Relaxed structures: GeH2

Shear strain was applied to GeH2 between [100] and [001]. The strain is the decrease of the right angle between them, in hundredths of a radian. Only the atoms relaxed in the strained cells.

GeH2 (P43212), relaxed in rev-vdW-DF2 (Quantum ESPRESSO):
{"group": "P4_32_12", "cell": {"a": 4.508, "c": 7.548}, "sites": [["Ge", "4a", 0.0334, 0.9666, 0.25], ["H", "8b", 0.1414, 0.7015, 0.3901]]}

GeH2 (P43212), +1.12% shear strain between [100] and [001], relaxed in rev-vdW-DF2 (Quantum ESPRESSO):
{"group": "P2_1", "cell": {"a": 4.505, "b": 4.511, "c": 7.545, "beta": 90.64}, "sites": [["Ge", "2a", 0.217, 0.2165, 0.626], ["Ge", "2a", 0.283, 0.2841, 0.1238], ["H", "2a", 0.0478, 0.605, 0.2361], ["H", "2a", 0.1088, 0.9549, 0.4831], ["H", "2a", 0.3922, 0.5523, 0.9869], ["H", "2a", 0.4513, 0.8873, 0.7334]]}

GeH2 (P43212), +2.25% shear strain between [100] and [001], relaxed in rev-vdW-DF2 (Quantum ESPRESSO):
{"group": "P2_1", "cell": {"a": 4.506, "b": 4.511, "c": 7.546, "beta": 91.29}, "sites": [["Ge", "2a", 0.2167, 0.2166, 0.6271], ["Ge", "2a", 0.2833, 0.2844, 0.1228], ["H", "2a", 0.0479, 0.6013, 0.2376], ["H", "2a", 0.1091, 0.9584, 0.4813], ["H", "2a", 0.3929, 0.5557, 0.9888], ["H", "2a", 0.4503, 0.8835, 0.7322]]}

GeH2 (P43212), +3.38% shear strain between [100] and [001], relaxed in rev-vdW-DF2 (Quantum ESPRESSO):
{"group": "P2_1", "cell": {"a": 4.506, "b": 4.511, "c": 7.546, "beta": 91.94}, "sites": [["Ge", "2a", 0.2162, 0.2172, 0.628], ["Ge", "2a", 0.2844, 0.2845, 0.1224], ["H", "2a", 0.0486, 0.5975, 0.2398], ["H", "2a", 0.1097, 0.9628, 0.4789], ["H", "2a", 0.3935, 0.5586, 0.9908], ["H", "2a", 0.4479, 0.8796, 0.731]]}
